SrCaRuCuZn6 (Cm)

This crystal was derived from Sr2RuCuZn6 (C2/m) by replacing 50% of the Sr by Ca in an ordered pattern.

How was it computed?
r2SCAN: meta-GGA DFT (our DFT code), gave the structure
HSE06: hybrid DFT (our DFT code), at the r2SCAN geometry
PBEsol: plane-wave DFT (our DFT code), relaxed for itself
PET-OMat-S: machine-learned potential, relaxed for itself

Computing times, on virtual CPUs of a shared Intel Xeon server
Method | k-points | One run
r2SCAN (our DFT code) | 6×6×5 | 7 min on 2 CPUs
r2SCAN (VASP) | 6×6×5 | not given
PBEsol (our DFT code) | 6×6×5 | 5.4 min on 1 CPU
MS-B86bl (VASP) | 6×6×5 | not given
r2SCAN+SOC (our DFT code) | 6×6×5 | 8.9 min on 2 CPUs
HSE06 (our DFT code) | 6×6×5 | 5.2 min on 6 CPUs
PET-OMat-S | n/a | under 1 s on 1 CPU
One run is the wall time to compute the 10-atom cell from scratch, at fixed geometry with those k-points, plus any analysis of its bands, orbitals and charges, which differs between methods.

The relaxed crystal lies within 0.1 Å of the higher symmetry R3m. In a test of crystals so near a higher symmetry, about one in twenty had stopped over 1 meV per atom short of its minimum. HSE06 tends to make a metal's bands too wide and its moments too large, so a GGA is often nearer to measurement. The density of states is a broadened average over interpolated bands, and can be 20% or more from the value at the Fermi level itself.

Where are the atoms?
The crystal is monoclinic (Cm). Its primitive cell in fractional coordinates:
a, b, c = 6.343, 6.343, 6.796 Å; α, β, γ = 117.57°, 117.57°, 60.25°
Cu 0.4972 0.4972 0.4911
Zn 0.2499 0.2499 0.3246
Zn 0.7482 0.7482 0.6761
Zn 0.8251 0.2487 0.3251
Zn 0.1798 0.7488 0.6753
Zn 0.7488 0.1798 0.6753
Zn 0.2487 0.8251 0.3251
Ca 0.2942 0.2942 0.8816
Sr 0.7088 0.7088 0.1283
Ru 0.9993 0.9993 0.9975

What is known of its stability?
At 0 K, PET-OMat-S finds a vibration that is very soft or unstable.

What does the calculation predict?
Formation energy (eV/atom): r2SCAN gives −0.157, PBEsol gives −0.094, PET-OMat-S gives −0.136
Volume per atom (Å³): r2SCAN gives 20.05, PBEsol gives 19.68, PET-OMat-S gives 20.85
Bulk modulus (GPa): PET-OMat-S gives 57
Density of states within 0.4 eV of E_F (states/eV per atom): r2SCAN gives 0.41, HSE06 gives 0.35, PBEsol gives 0.47

It has no band gap in r2SCAN. It has none in HSE06 either.